TlIn3H4S4 (P1)

This crystal was built from InHS (P-1) by replacing 25% of the In by Tl in an ordered pattern.

We optimised the atoms and lattice with plane-wave rVV10 in the DFT code. For comparison we relaxed it with the hybrid HSE06+D3(BJ).

Computing times, on virtual CPUs of a shared AMD EPYC server
Method | k-points | One run
rVV10 | 7×4×3 | 99 s on 1 CPU
r2SCAN+D3(BJ) | 7×4×3 | 60 s on 1 CPU
HSE06+D3(BJ) | 4×3×2 | 94 s on 1 CPU
One run is the wall time to compute the 12-atom cell from scratch, at fixed geometry with those k-points, plus any analysis of its bands, orbitals and charges, which differs between methods. Semilocal runs correct the energies, forces and stresses of HSE06+D3(BJ) for a coarse k-mesh, and a single run's time leaves them out.

Spin-orbit coupling is left out of the properties listed below, though the crystal holds Tl. The formation energy's elemental references include the S8 molecule. HSE06+D3(BJ): In tests on layered crystals, this functional made a layer's own lattice about 1% too small, and put the layers about 3% too close. The HSE06+D3(BJ) k-mesh is coarse, which can put its gap about 0.05 eV off. The geometry comes from the rVV10 functional, which tends to make lattice constants too large, by up to about 3%.

data_TlIn3H4S4
_symmetry_space_group_name_H-M 'P1'
_symmetry_Int_Tables_number 1
_cell_length_a 3.971
_cell_length_b 6.878
_cell_length_c 10.725
_cell_angle_alpha 72.13
_cell_angle_beta 80.26
_cell_angle_gamma 89.95
loop_
_atom_site_label
_atom_site_fract_x
_atom_site_fract_y
_atom_site_fract_z
H1 0.5814 0.513 0.0064
H2 0.0765 0.0273 0.008
H3 0.4193 0.467 0.9971
H4 0.9171 0.99 0.9914
S1 0.8701 0.5508 0.2384
S2 0.3679 0.0322 0.243
S3 0.1313 0.4576 0.7616
S4 0.6302 0.9579 0.7632
Tl1 0.1926 0.1859 0.6255
In1 0.6801 0.6789 0.6539
In2 0.81 0.8148 0.3706
In3 0.3236 0.3248 0.3409

Property | Method and value
Band gap (eV) | rVV10 gives 1.01, HSE06+D3(BJ) gives 2.21
Formation energy (eV/atom) | rVV10 gives −0.327, HSE06+D3(BJ) gives −0.374
Volume per atom (Å³) | rVV10 gives 22.87, HSE06+D3(BJ) gives 21.53
Bulk modulus (GPa) | rVV10 gives 15

In rVV10 the gap is direct in this ordered cell; the valence edge is mainly S p; the conduction edge is mainly S p and In s. The machine-learned potential MACE-MPA-0+D3(BJ) disagrees on the volume per atom, giving 24.63 Å³.

At 0 K, rVV10 finds no imaginary vibration at the zone centre, though r2SCAN+D3(BJ) in a DFT program finds it unstable, with imaginary vibration at the zone centre (down to 46i cm⁻¹). Its rVV10 energy of mixing from InHS and TlHS in the P-1 structure is −4 meV/atom.